Relaxed structures from a DFT study of interstitial Ru in CaF2 (Fm-3m)

They can include metastable forms and reference structures, such as a clean host or a free molecule. Learned potentials proposed many of the starting structures, and made any amorphous part.

A periodic cell (Ca20F40Ru, charge +2), relaxed in r2SCAN:
61
Lattice="-2.7192 5.4383 8.1575 8.1575 5.4383 2.7192 -8.1575 5.4383 -2.7192" pbc="T T T"
F -6.737 6.769 -1.448
Ca -5.358 5.391 -0.051
Ca -2.718 2.718 -0.004
Ca -0.018 5.428 0.03
Ca -2.72 8.158 -0.003
F -6.669 6.613 1.236
F -4.049 4.051 1.34
F -3.988 6.745 1.329
F 1.335 6.785 1.344
F -4.116 9.512 1.33
F -1.329 4.049 1.422
F 1.385 4.091 1.369
F -1.354 6.769 1.359
F -6.878 9.239 1.441
F -1.397 9.502 1.369
F 1.298 9.546 1.443
Ca 0.097 2.628 2.513
Ca -5.233 8.057 2.637
Ca -2.709 5.419 2.704
Ca 2.736 5.447 2.686
Ca -0.045 8.115 2.71
Ru -8.157 8.159 2.717
Ca -2.76 10.84 2.685
Ca 8.078 5.485 2.765
F 4.073 6.773 4.043
F -7.039 9.428 3.974
F 1.333 6.661 4.077
F -4.101 6.777 4.095
F -1.423 6.796 4.082
F 6.753 6.788 4.137
F 1.395 9.339 4.054
F -4.171 9.518 4.066
F -1.414 9.523 4.057
F -3.984 12.233 4.087
F -9.647 9.7 4.197
F -1.117 12.322 4.182
F -1.255 3.993 4.306
Ca 0.103 10.637 5.329
Ca 2.77 8.117 5.413
Ca -0.102 5.67 5.542
Ca -2.77 8.194 5.457
Ca -5.4 10.91 5.464
Ca -2.926 13.698 5.513
F 1.252 12.319 6.565
F -6.751 9.525 6.736
F -1.279 12.513 6.711
F -4.109 6.824 6.811
F 1.414 6.791 6.813
F -1.392 6.975 6.817
F -4.071 9.541 6.825
F 1.423 9.517 6.79
F 4.099 9.537 6.774
F -1.334 9.653 6.796
F -4.041 12.238 6.821
F -6.76 12.25 6.782
Ca 0.045 8.197 8.162
Ca 2.711 10.895 8.165
Ca -0.097 13.689 8.36
F 1.328 12.264 9.446
F 1.354 9.547 9.51
F 3.987 9.569 9.543

A periodic cell (Ca20F40Ru, charge +2, atomic moments summing to 2 μB), relaxed in r2SCAN:
61
Lattice="-2.7192 5.4383 8.1575 8.1575 5.4383 2.7192 -8.1575 5.4383 -2.7192" pbc="T T T"
F -6.774 6.779 -1.398
Ca -2.721 2.718 -0.019
Ca -5.412 5.425 -0.03
Ca -2.723 8.157 -0.02
F -4.076 4.061 1.32
F -1.361 4.083 1.317
F -4.052 6.769 1.319
F -1.365 6.792 1.33
F 1.33 6.78 1.33
F -4.134 9.5 1.337
F -1.393 9.515 1.34
F 1.381 4.096 1.351
F -6.777 6.756 1.352
F 4.072 6.792 1.364
F 1.329 9.535 1.36
Ca 0.009 2.71 2.47
Ca -2.722 5.436 2.673
Ca 2.733 5.434 2.689
Ca 8.124 5.452 2.711
Ca -5.242 8.072 2.709
Ru -8.16 8.157 2.701
Ca -0.041 8.16 2.676
Ca -2.759 10.848 2.665
F 1.347 6.741 4.029
F 4.073 6.773 4.048
F -1.4 6.872 4.048
F -6.963 9.347 3.961
F 1.379 9.444 4.033
F -9.544 9.558 4.049
F -4.023 12.228 4.05
F 1.21 3.913 4.148
F -1.372 4.116 4.065
F -4.047 6.773 4.095
F 6.765 6.776 4.091
F -4.139 9.525 4.068
F -1.394 9.581 4.057
F -1.199 12.405 4.159
Ca -0.081 5.658 5.419
Ca 2.746 8.12 5.387
Ca 0.075 10.655 5.419
Ca -2.92 13.679 5.41
Ca -2.752 8.193 5.452
Ca -5.404 10.903 5.452
F -6.773 9.537 6.747
F 4.041 9.54 6.744
F -1.216 12.4 6.691
F 1.389 6.732 6.781
F -4.089 6.813 6.798
F -1.385 6.869 6.805
F 1.393 9.441 6.79
F -4.08 9.539 6.79
F -1.354 9.573 6.809
F -6.771 12.237 6.778
F 1.367 12.198 6.773
F -4.03 12.25 6.781
Ca -2.74 10.877 8.149
Ca 0.033 8.154 8.163
Ca 2.716 10.877 8.164
Ca -0.016 13.603 8.366
F 1.358 9.523 9.507
F 4.045 9.544 9.518

A periodic cell (Ca20F40Ru, charge +4), relaxed in r2SCAN:
61
Lattice="-2.7192 5.4383 8.1575 8.1575 5.4383 2.7192 -8.1575 5.4383 -2.7192" pbc="T T T"
F -6.754 6.775 -1.313
Ca -5.377 5.397 -0.068
Ca -2.72 2.718 -0.004
Ca -2.719 8.157 -0.003
Ca -0.061 5.397 0.061
F -4.078 4.081 1.308
F -4.15 6.784 1.325
F 1.316 6.774 1.308
F -4.149 9.53 1.325
F 1.315 9.539 1.307
F -1.392 4.091 1.428
F 1.404 4.101 1.406
F -1.408 6.793 1.356
F -1.408 9.521 1.357
F -6.98 6.975 1.544
Ca 0.017 2.719 2.433
Ca -2.783 5.478 2.655
Ca 2.78 5.478 2.653
Ru -8.157 8.158 2.717
Ca -5.153 8.158 2.732
Ca -0.065 8.157 2.666
Ca -2.783 10.836 2.656
Ca 8.095 5.479 2.781
F -9.335 9.337 3.889
F -6.985 9.337 3.892
F 1.367 6.785 4.007
F 4.08 6.795 4.028
F 1.368 9.528 4.006
F -4.029 12.214 4.033
F -4.128 6.774 4.119
F -1.429 6.786 4.069
F 6.766 6.784 4.147
F -4.127 9.54 4.12
F -1.43 9.527 4.069
F -1.171 3.897 4.257
F 1.178 3.898 4.264
F -1.17 12.414 4.258
Ca -0.001 5.766 5.436
Ca 2.77 8.157 5.371
Ca 0 10.544 5.435
Ca -3.001 13.595 5.422
Ca -2.77 8.156 5.5
Ca -5.375 10.915 5.496
F -1.176 12.413 6.606
F 1.173 12.414 6.612
F -6.767 9.53 6.724
F -4.08 6.794 6.843
F 1.429 6.786 6.802
F -4.08 9.519 6.843
F 1.429 9.527 6.803
F 4.129 9.539 6.752
F -6.749 12.231 6.795
F -4.008 12.221 6.827
F -1.368 6.786 6.865
F -1.367 9.527 6.865
Ca 0.066 8.156 8.204
Ca 2.783 10.836 8.214
Ca -0.017 13.596 8.437
F 1.391 12.222 9.443
F 1.408 9.521 9.514
F 4.149 9.531 9.546

A periodic cell (Ca20F40Ru, atomic moments summing to 2 μB), relaxed in r2SCAN:
61
Lattice="-2.7192 5.4383 8.1575 8.1575 5.4383 2.7192 -8.1575 5.4383 -2.7192" pbc="T T T"
F -6.782 6.793 -1.414
Ca -5.367 5.379 -0.058
Ca -2.719 2.719 -0.003
Ca -0.003 5.435 0.001
Ca -2.72 8.157 -0.003
F -6.634 6.621 1.216
F 1.364 4.085 1.336
F -4.006 6.774 1.337
F -4.065 9.514 1.346
F -4.06 4.058 1.354
F -1.351 4.073 1.35
F 4.06 4.082 1.36
F -1.342 6.794 1.352
F 1.354 6.791 1.378
F 4.069 6.802 1.364
F -1.371 9.516 1.37
F 1.343 9.52 1.408
Ca 0.044 2.687 2.644
Ca -2.711 5.433 2.706
Ca 2.722 5.441 2.712
Ca -5.355 8.104 2.673
Ca -0.01 8.136 2.718
Ru -8.157 8.156 2.715
Ca -2.735 10.867 2.72
Ca 8.087 5.496 2.771
F 1.406 4.061 4.034
F -1.389 4.113 4.065
F -4.064 6.786 4.082
F -1.38 6.812 4.073
F 1.353 6.763 4.088
F 4.073 6.787 4.075
F 6.757 6.816 4.097
F 1.38 9.425 4.073
F -4.084 9.515 4.069
F -1.367 9.5 4.062
F -6.791 9.556 4.101
F -4.075 12.236 4.083
F -1.367 12.195 4.051
F -9.68 9.691 4.216
Ca 2.735 8.14 5.433
Ca -2.733 8.174 5.438
Ca 0.051 10.788 5.387
Ca -5.422 10.884 5.433
Ca -0.049 5.525 5.483
Ca -2.802 13.647 5.479
F -4.097 6.817 6.799
F 1.368 6.814 6.808
F -1.38 6.887 6.797
F -6.756 9.497 6.774
F -4.072 9.526 6.796
F 1.38 9.501 6.798
F 4.064 9.528 6.79
F -1.351 9.551 6.783
F -6.787 12.235 6.78
F -4.093 12.238 6.806
F 1.39 12.201 6.805
F -1.404 12.253 6.837
Ca 0.008 8.177 8.154
Ca 2.711 10.882 8.165
Ca -0.044 13.626 8.227
F 4.006 9.539 9.533

A periodic cell (Ca20F40Ru, charge -2), relaxed in r2SCAN:
61
Lattice="-2.7192 5.4383 8.1575 8.1575 5.4383 2.7192 -8.1575 5.4383 -2.7192" pbc="T T T"
F -6.781 6.821 -1.42
Ca -5.381 5.341 -0.125
Ca -2.72 2.72 -0.004
Ca -2.721 8.156 -0.001
Ca -0.058 0.094 0.121
Ca -0.088 5.354 0.064
F -6.635 6.561 1.122
F -4.099 4.063 1.316
F -1.431 4.067 1.325
F 1.383 4.091 1.306
F -4.069 6.804 1.256
F -3.969 9.551 1.342
F -1.367 6.821 1.358
F 1.335 6.782 1.411
F 4.15 6.806 1.388
F -1.346 9.534 1.409
F 1.344 9.496 1.416
Ca -2.822 5.515 2.636
Ca -5.513 8.076 2.622
Ca 2.807 5.52 2.652
Ru -8.162 8.158 2.713
Ca 0.084 2.806 2.809
Ca 0.015 8.179 2.75
Ca -2.72 10.889 2.759
F -1.555 4.309 3.863
F 1.619 4.261 3.906
F -1.379 6.901 4.034
F -6.848 9.464 4.004
F -4.031 6.801 4.085
F 1.371 6.831 4.073
F 4.095 6.82 4.101
F -4.11 9.516 4.055
F 1.381 9.454 4.119
F -1.363 9.584 4.095
F -4.052 12.236 4.095
F -1.315 12.288 4.145
F 6.757 6.846 4.163
F -9.68 9.747 4.315
Ca -0.083 5.397 5.352
Ca -2.712 8.187 5.413
Ca -5.436 10.863 5.392
Ca 2.711 8.13 5.458
Ca 0.084 10.92 5.517
Ca -2.645 13.67 5.53
F -6.757 9.468 6.705
F -6.811 12.216 6.741
F 1.361 6.73 6.776
F -4.058 6.811 6.836
F -1.383 6.856 6.754
F 1.381 9.418 6.839
F -4.094 9.495 6.77
F -1.371 9.481 6.799
F 4.038 9.511 6.788
F -4.187 12.202 6.811
F -1.615 12.046 6.968
F 1.566 12.013 6.999
Ca -0.014 8.137 8.118
Ca -0.084 13.504 8.065
Ca 2.821 10.799 8.231
F 1.367 9.492 9.513
F 4.069 9.507 9.613

A periodic cell (Ca20F40Ru, charge -2, atomic moments summing to 1.8 μB), relaxed in r2SCAN:
61
Lattice="-2.7192 5.4383 8.1575 8.1575 5.4383 2.7192 -8.1575 5.4383 -2.7192" pbc="T T T"
F -6.775 6.797 -1.421
Ca -5.362 5.349 -0.091
Ca -2.719 2.718 -0.003
Ca -2.721 8.157 -0.002
Ca -0.075 5.352 0.09
F -6.59 6.574 1.158
F 1.378 4.078 1.294
F -4.018 6.785 1.306
F -4.01 9.532 1.308
F -1.416 4.049 1.378
F -4.08 4.061 1.352
F -1.359 6.8 1.378
F 1.344 6.799 1.418
F -1.354 9.513 1.381
F 1.341 9.516 1.414
Ca 2.795 5.524 2.625
Ca -5.473 8.156 2.62
Ca -2.762 5.47 2.707
Ru -8.174 8.161 2.698
Ca 0.011 8.15 2.739
Ca -2.761 10.847 2.706
Ca 0.089 2.719 2.773
Ca 8.082 5.524 2.805
F 1.582 4.278 3.866
F -1.467 4.213 3.997
F -1.476 12.107 3.998
F -4.059 6.798 4.076
F -1.363 6.831 4.064
F 1.377 6.84 4.098
F 4.077 6.815 4.072
F 6.744 6.823 4.096
F -4.055 9.516 4.077
F -1.361 9.489 4.061
F 1.374 9.458 4.093
F -4.104 12.233 4.077
F -6.684 9.648 4.155
F -9.722 9.734 4.279
Ca -0.002 5.434 5.436
Ca -2.715 8.155 5.415
Ca -5.397 10.904 5.448
Ca 0.004 10.883 5.436
Ca 2.716 8.158 5.457
Ca -2.696 13.595 5.535
F -4.076 6.813 6.801
F 1.361 6.826 6.811
F -1.374 6.852 6.779
F -6.741 9.489 6.774
F -4.076 9.499 6.8
F -1.377 9.472 6.772
F 1.365 9.485 6.807
F 4.061 9.516 6.797
F -6.804 12.238 6.771
F -4.146 12.219 6.847
F 1.471 12.102 6.875
F -1.575 12.032 7.006
Ca -0.01 8.164 8.129
Ca -0.083 13.593 8.087
Ca 2.763 10.844 8.167
F 1.358 9.513 9.493
F 1.418 12.264 9.492
F 4.016 9.528 9.568

A periodic cell (Ca20F40Ru, charge -4), relaxed in r2SCAN:
61
Lattice="-2.7192 5.4383 8.1575 8.1575 5.4383 2.7192 -8.1575 5.4383 -2.7192" pbc="T T T"
F -6.768 6.799 -1.426
Ca -5.382 5.349 -0.113
Ca -2.72 2.717 -0.004
Ca -2.718 8.155 -0.004
Ca -0.056 0.089 0.11
Ca -0.056 5.347 0.109
F -6.58 6.562 1.119
F -4.107 4.058 1.349
F -1.462 4.077 1.32
F 1.389 4.077 1.296
F -4.045 6.799 1.256
F -4.043 9.515 1.253
F -1.366 6.815 1.384
F 1.329 6.797 1.422
F -1.367 9.496 1.382
F 1.328 9.518 1.427
Ca 2.774 5.525 2.604
Ca -2.83 5.527 2.658
Ru -8.171 8.169 2.709
Ca -5.645 8.156 2.704
Ca -2.831 10.785 2.66
Ca 0.029 8.158 2.762
Ca -0.013 2.716 2.914
F 1.583 4.313 3.843
F -1.595 4.315 3.853
F -1.602 12.002 3.856
F 6.695 6.795 4.04
F -1.351 9.466 4.048
F -4.145 12.233 4.045
F -4.009 6.795 4.107
F 1.387 6.849 4.087
F 4.05 6.815 4.067
F -1.346 6.85 4.05
F -4.016 9.515 4.106
F 1.386 9.464 4.09
F -9.731 9.744 4.329
F -6.558 9.75 4.292
Ca 0.001 5.293 5.436
Ca -2.674 8.158 5.407
Ca 0 11.034 5.434
Ca -2.524 13.592 5.447
Ca 2.674 8.158 5.464
Ca -5.327 10.963 5.492
F -4.052 6.815 6.802
F -1.388 6.846 6.784
F 1.35 6.851 6.824
F -6.697 9.515 6.828
F -4.051 9.496 6.802
F -1.386 9.463 6.787
F 1.35 9.468 6.825
F 4.018 9.515 6.765
F -6.79 12.253 6.767
F -4.11 12.234 6.896
F -1.574 11.999 7.039
F 1.609 12.007 7.006
Ca 0.012 13.595 7.949
Ca -0.028 8.157 8.111
Ca 2.83 10.787 8.208
F 1.368 9.497 9.487
F 1.458 12.233 9.544
F 4.047 9.516 9.613

A periodic cell (Ca20F40Ru, charge -3, atomic moments summing to 0.9 μB), relaxed in r2SCAN:
61
Lattice="-2.7192 5.4383 8.1575 8.1575 5.4383 2.7192 -8.1575 5.4383 -2.7192" pbc="T T T"
F -6.771 6.808 -1.428
Ca -5.385 5.347 -0.115
Ca -2.718 2.718 -0.003
Ca -2.72 8.157 -0.001
Ca -0.05 0.089 0.109
Ca -0.066 5.355 0.082
F -6.625 6.541 1.109
F -4.099 4.063 1.333
F -1.442 4.077 1.312
F 1.386 4.084 1.311
F -4.068 6.81 1.262
F -3.998 9.537 1.304
F -1.372 6.821 1.368
F 1.337 6.792 1.402
F 4.162 6.799 1.401
F -1.355 9.517 1.397
F 1.336 9.506 1.421
Ca -2.829 5.527 2.647
Ca 2.787 5.52 2.632
Ca -5.593 8.104 2.668
Ru -8.177 8.151 2.698
Ca -2.76 10.844 2.722
Ca 0.022 8.163 2.754
Ca 0.037 2.777 2.864
F -1.6 4.315 3.847
F 1.608 4.311 3.896
F -1.361 6.871 4.041
F -1.484 12.095 3.986
F -4.018 6.8 4.095
F 1.379 6.848 4.074
F 4.076 6.819 4.089
F 6.734 6.824 4.093
F -4.045 9.52 4.085
F -1.346 9.503 4.073
F 1.388 9.451 4.099
F -4.112 12.233 4.07
F -6.672 9.658 4.171
F -9.686 9.771 4.325
Ca -0.055 5.334 5.382
Ca -2.69 8.169 5.411
Ca -5.396 10.908 5.434
Ca 2.691 8.145 5.46
Ca 0.057 10.976 5.488
Ca -2.584 13.648 5.488
F -4.056 6.811 6.82
F 1.347 6.81 6.797
F -1.385 6.861 6.771
F 1.362 9.444 6.83
F -6.732 9.488 6.778
F -4.074 9.495 6.784
F -1.378 9.463 6.797
F 4.016 9.514 6.777
F -6.802 12.235 6.756
F -4.157 12.217 6.85
F -1.604 12.001 6.977
F 1.597 12.001 7.024
Ca -0.034 13.536 7.993
Ca -0.019 8.151 8.116
Ca 2.829 10.79 8.224
F 1.374 9.493 9.503
F 4.067 9.505 9.611

A periodic cell (Ca20F40Ru, charge -1, atomic moments summing to 1 μB), relaxed in r2SCAN:
61
Lattice="-2.7192 5.4383 8.1575 8.1575 5.4383 2.7192 -8.1575 5.4383 -2.7192" pbc="T T T"
F -6.793 6.814 -1.411
Ca -5.373 5.362 -0.102
Ca -2.719 2.718 -0.003
Ca -2.72 8.156 -0.004
F -6.636 6.582 1.159
F -4.079 4.06 1.333
F -1.365 4.1 1.263
F -4.061 6.803 1.285
F -1.345 6.823 1.334
F 1.361 4.089 1.355
F 4.063 4.053 1.379
F 1.357 6.786 1.358
F -4.084 9.504 1.357
F -1.379 9.526 1.392
F 1.355 9.499 1.405
F 4.084 6.776 1.45
Ca -2.776 5.505 2.63
Ca -0.013 2.735 2.706
Ca 2.714 5.432 2.733
Ca -5.456 8.05 2.722
Ru -8.156 8.156 2.715
Ca 0.008 8.151 2.728
Ca -2.748 10.86 2.74
Ca 8.093 5.512 2.815
F -1.515 4.257 3.851
F 1.376 4.077 4.065
F -4.032 6.786 4.09
F 1.344 6.756 4.074
F 4.067 6.786 4.107
F 6.739 6.828 4.118
F -1.379 6.871 4.051
F 1.394 9.424 4.087
F -6.76 9.546 4.095
F -4.079 9.508 4.067
F -1.34 9.541 4.08
F -4.078 12.244 4.085
F -1.397 12.204 4.056
F -9.677 9.73 4.273
Ca -0.116 5.447 5.439
Ca 2.713 8.121 5.447
Ca -2.712 8.193 5.425
Ca -5.409 10.891 5.411
Ca 0.116 10.867 5.434
Ca -2.701 13.704 5.429
F -4.078 6.815 6.819
F 1.34 6.773 6.792
F -1.393 6.889 6.785
F 1.379 9.443 6.819
F -6.738 9.484 6.752
F -4.067 9.527 6.764
F 4.032 9.528 6.783
F -1.343 9.558 6.798
F -6.779 12.224 6.759
F -4.073 12.248 6.793
F -1.376 12.238 6.805
F 1.516 12.056 7.019
Ca -0.008 8.162 8.144
Ca -2.714 10.883 8.137
Ca 2.776 10.808 8.243
Ca 0.012 13.578 8.164
F 4.061 9.509 9.586

A periodic cell (Ca20F40Ru, charge -1, atomic moments summing to 2.8 μB), relaxed in r2SCAN:
61
Lattice="-2.7192 5.4383 8.1575 8.1575 5.4383 2.7192 -8.1575 5.4383 -2.7192" pbc="T T T"
F -6.789 6.798 -1.404
Ca -5.368 5.366 -0.073
Ca -2.72 2.718 -0.003
Ca -0.024 5.414 0.027
Ca -2.72 8.157 -0.004
F -6.606 6.587 1.205
F -1.376 4.072 1.348
F 1.359 4.081 1.315
F -4.016 6.786 1.32
F -4.048 9.51 1.332
F -4.07 4.06 1.358
F 4.063 4.074 1.354
F -1.346 6.803 1.359
F 1.359 6.794 1.398
F 4.095 6.803 1.367
F -1.362 9.514 1.371
F 1.35 9.515 1.397
Ca 0.027 2.698 2.689
Ca -2.739 5.462 2.693
Ca 2.742 5.463 2.687
Ca -5.397 8.117 2.682
Ca 0.005 8.141 2.728
Ru -8.158 8.157 2.712
Ca -2.756 10.845 2.703
Ca 8.088 5.508 2.786
F 1.484 4.121 3.945
F -1.479 4.195 4.009
F -1.439 12.12 3.973
F -4.04 6.793 4.083
F -1.364 6.83 4.069
F 1.363 6.779 4.093
F 4.071 6.796 4.076
F 6.746 6.821 4.078
F 1.382 9.431 4.073
F -4.063 9.513 4.075
F -1.357 9.487 4.058
F -4.094 12.238 4.077
F -6.717 9.632 4.178
F -9.708 9.724 4.228
Ca 2.715 8.141 5.441
Ca -2.714 8.173 5.431
Ca 0.039 10.823 5.399
Ca -5.401 10.907 5.45
Ca -0.038 5.491 5.473
Ca -2.761 13.634 5.47
F -4.087 6.816 6.795
F 1.359 6.827 6.813
F -1.382 6.882 6.799
F -6.746 9.492 6.792
F -4.07 9.517 6.796
F -1.362 9.535 6.779
F 1.365 9.484 6.802
F 4.041 9.522 6.789
F -6.797 12.237 6.78
F -4.11 12.242 6.82
F 1.48 12.119 6.862
F -1.485 12.191 6.924
Ca -0.004 8.173 8.144
Ca 2.74 10.852 8.178
Ca -0.026 13.613 8.179
F 4.016 9.527 9.551

A periodic cell (Ca20F40Ru, charge +1, atomic moments summing to 3 μB), relaxed in r2SCAN:
61
Lattice="-2.7192 5.4383 8.1575 8.1575 5.4383 2.7192 -8.1575 5.4383 -2.7192" pbc="T T T"
F -6.786 6.785 -1.378
F -4.077 6.795 -1.357
F -4.074 4.085 -1.346
Ca -2.719 2.718 -0.004
Ca -5.426 5.439 -0.002
Ca -2.72 8.157 -0.003
F -1.365 4.085 1.34
F 1.372 4.09 1.342
F -4.073 4.08 1.354
F 4.081 4.081 1.364
F -6.789 6.79 1.355
F -4.063 6.791 1.353
F -1.363 6.795 1.35
F 1.346 6.786 1.372
F 4.084 6.79 1.373
F -4.063 9.523 1.352
F -1.362 9.518 1.351
F 1.347 9.528 1.371
Ca 0.009 2.718 2.564
Ca -2.718 5.438 2.704
Ca 2.73 5.438 2.718
Ru -8.156 8.157 2.715
Ca -5.286 8.157 2.723
Ca -0.02 8.156 2.7
Ca -2.718 10.875 2.705
F -1.36 4.084 4.065
F 1.37 4.082 4.073
F -4.065 6.785 4.09
F -1.375 6.814 4.067
F 1.369 6.814 4.061
F 4.086 6.795 4.073
F 6.793 6.79 4.059
F -9.524 9.523 4.077
F -6.794 9.522 4.084
F -4.065 9.528 4.09
F -1.374 9.499 4.066
F 1.37 9.499 4.061
F -4.093 12.223 4.063
F -1.362 12.23 4.066
Ca 0.001 5.599 5.436
Ca 2.736 8.155 5.415
Ca 0 10.714 5.434
Ca -5.44 10.877 5.448
Ca -2.871 13.594 5.428
Ca -2.735 8.158 5.455
F -4.084 6.795 6.798
F -1.369 6.814 6.809
F 1.374 6.815 6.805
F -4.085 9.518 6.798
F -1.368 9.5 6.809
F 1.375 9.499 6.804
F 4.065 9.528 6.782
F -4.095 12.229 6.801
F -1.369 12.231 6.797
F 1.362 12.229 6.805
Ca 0.019 8.158 8.171
Ca -2.73 10.876 8.153
Ca 2.718 10.874 8.168
Ca -0.009 13.595 8.306
F 4.063 9.521 9.519
Ca 5.427 10.874 10.872

A periodic cell (Ca20F40Ru, charge -1, atomic moments summing to 1 μB), relaxed in r2SCAN:
61
Lattice="-2.7192 5.4383 8.1575 8.1575 5.4383 2.7192 -8.1575 5.4383 -2.7192" pbc="T T T"
F -6.779 6.803 -1.341
Ca -2.755 2.731 -0.004
Ca -5.432 5.443 -0.026
Ca -2.734 8.151 -0.039
Ca -0.02 5.493 0.051
F -1.402 6.839 1.23
F -4.083 4.084 1.32
F -1.344 4.074 1.343
F -6.78 6.805 1.342
F -4.087 6.805 1.283
F 1.333 6.809 1.341
F 3.954 6.827 1.317
F -4.065 9.526 1.302
F -1.365 9.512 1.322
F 1.373 9.524 1.345
F 1.357 4.088 1.363
Ca -2.687 10.933 2.614
Ca 0.027 2.714 2.705
Ca -2.691 5.389 2.701
Ca 2.725 5.451 2.692
Ca -5.438 8.157 2.667
Ca 0.047 8.172 2.666
F -0.952 6.479 3.653
F -4.257 6.62 3.863
F -4.184 9.634 3.921
F -1.218 9.623 3.941
F -1.319 3.93 4.04
F 4.114 6.808 4.045
F -4.056 12.215 4.035
F 1.396 4.073 4.051
F 1.489 6.822 4.065
F -9.492 9.428 4.086
F -6.805 9.512 4.051
F 1.4 9.535 4.064
F -1.348 12.191 4.109
F 6.852 6.842 4.16
Ca -0.004 5.39 5.383
Ru -2.727 6.593 5.414
Ca 2.736 8.153 5.415
Ca -2.716 8.96 5.412
Ca -5.513 10.928 5.389
Ca 0.085 10.928 5.435
Ca -2.712 13.611 5.411
F 4.067 9.422 6.736
F -4.078 12.189 6.717
F 1.384 6.825 6.758
F -6.828 9.536 6.759
F 1.374 9.508 6.77
F -6.806 12.244 6.76
F -1.373 12.217 6.79
F 1.341 12.265 6.782
F -1.18 6.634 6.946
F -4.212 9.624 6.883
F -1.244 9.634 6.901
Ca -0.007 13.594 8.126
Ca -2.738 16.266 8.119
Ca 0.008 8.158 8.157
Ca 2.73 10.825 8.158
F 4.052 9.36 9.499
F 1.332 9.511 9.493
F 3.657 11.885 9.913

A periodic cell (Ca20F40Ru, charge -1, atomic moments summing to 1 μB), relaxed in r2SCAN:
61
Lattice="-2.7192 5.4383 8.1575 8.1575 5.4383 2.7192 -8.1575 5.4383 -2.7192" pbc="T T T"
F -6.886 6.801 -1.402
Ca -2.808 7.861 -0.379
Ca -5.551 5.37 -0.072
Ca -2.775 2.693 -0.014
F -4.582 8.968 0.775
F -4.108 6.571 1.21
F 1.393 9.437 1.244
F -4.147 4.008 1.303
F -1.392 4.143 1.324
F -6.793 6.796 1.325
F -1.316 6.759 1.257
F 1.353 6.773 1.333
F 1.352 4.083 1.35
Ru -2.683 9.505 1.381
F -0.815 10.155 2.014
Ca -2.752 5.487 2.634
Ca 0.025 2.794 2.702
Ca 2.714 5.442 2.67
Ca 8.036 5.458 2.718
Ca -5.447 8.134 2.662
Ca -0.054 8.144 2.669
Ca -2.697 11.247 3.013
F -1.428 4.164 4.027
F -4.123 6.814 4.034
F -1.407 6.85 4.039
F 1.297 6.811 4.015
F -6.872 9.49 4.023
F 1.275 9.51 4.02
F 1.253 4.146 4.106
F 3.969 6.805 4.118
F 6.744 7.045 4.124
F -9.55 9.553 4.053
F -4.202 9.577 4.067
F -4.233 12.409 4.162
F -1.234 12.45 4.215
F -1.482 9.648 4.322
Ca -0.074 5.472 5.4
Ca -2.798 8.188 5.386
Ca 2.634 8.19 5.384
Ca -5.528 10.809 5.36
Ca -0.003 10.899 5.436
Ca -2.717 13.684 5.433
F -6.993 12.064 6.593
F -4.02 12.086 6.645
F -1.462 6.8 6.748
F 1.284 6.795 6.709
F 1.315 9.52 6.698
F 4.048 9.574 6.712
F -4.134 6.79 6.755
F -6.814 9.456 6.755
F -4.136 9.478 6.779
F -1.396 9.515 6.842
F -1.378 12.247 6.8
F 1.357 12.236 6.77
Ca -0.094 8.131 8.078
Ca -2.726 10.848 8.125
Ca 2.7 10.86 8.12
Ca -0.02 13.569 8.112
F 1.331 9.45 9.254
F 4.08 9.473 9.394
F 1.328 12.21 9.479

A periodic cell (Ca20F40Ru, charge -1, atomic moments summing to 2.7 μB), relaxed in r2SCAN:
61
Lattice="-2.7192 5.4383 8.1575 8.1575 5.4383 2.7192 -8.1575 5.4383 -2.7192" pbc="T T T"
F -6.872 6.805 -1.435
Ca -2.949 8.12 -0.241
Ca -5.501 5.473 -0.085
Ca -2.757 2.755 -0.032
F -5.283 8.409 0.147
F 1.253 4.162 1.246
F -4.05 6.513 1.24
F -4.096 3.983 1.347
F -1.385 4.165 1.347
F -6.93 6.715 1.298
F 1.396 6.802 1.328
F -1.314 6.887 1.278
F 1.428 9.511 1.274
F -1.084 9.822 1.512
Ca -5.619 8.137 2.493
Ru -2.859 8.479 2.487
Ca 0.053 2.796 2.679
Ca 2.706 5.335 2.676
Ca -2.719 5.435 2.699
Ca 0.078 8.184 2.68
Ca -2.67 11.154 2.741
F 4.04 6.74 4.015
F 1.369 6.824 4.039
F -4.139 6.875 4.048
F 6.795 6.978 4.038
F -6.793 9.526 4.035
F 1.367 9.544 4.032
F -9.531 9.572 4.05
F -1.411 4.106 4.07
F 1.19 4.223 4.107
F -1.348 6.797 4.09
F -1.315 9.542 4.125
F -4.119 12.387 4.059
F -1.341 12.353 4.128
F -4.005 9.743 4.242
Ca -0.037 5.508 5.45
Ca 2.68 8.186 5.392
Ca -5.477 10.905 5.39
Ca -0.035 10.893 5.43
Ca -2.756 13.669 5.438
Ca -2.747 8.22 5.456
F -6.89 12.165 6.608
F 1.326 6.845 6.745
F 1.327 9.535 6.723
F 1.316 12.248 6.744
F -4.13 12.255 6.722
F -4.093 6.827 6.758
F -1.38 6.876 6.781
F -6.799 9.538 6.763
F -4.112 9.539 6.833
F -1.392 9.577 6.786
F 4.045 9.596 6.785
F -1.402 12.296 6.781
Ca -2.729 5.498 8.106
Ca -2.77 10.947 8.112
Ca 2.715 10.957 8.085
Ca 0.011 13.609 8.116
Ca -0.053 8.222 8.174
F 1.38 9.652 9.304
F 4.042 9.548 9.533
F 1.357 12.279 9.476
